Relaxed structures: Fe8N

In Fe8N, a fraction x of the Fe atoms was replaced by Ga. Every composition used one cell of 9 atoms with 8 of these sites, and the atoms and the lattice relaxed.

Fe8N (I4/mmm), spin-polarized, relaxed in PBEsol (VASP):
{"group": "I4/mmm", "cell": {"a": 5.573, "c": 6.152}, "sites": [["Fe", "4d", 0, 0.5, 0.25], ["Fe", "4e", 0, 0, 0.2943], ["Fe", "8h", 0.2435, 0.2435, 0], ["N", "2a", 0, 0, 0]]}
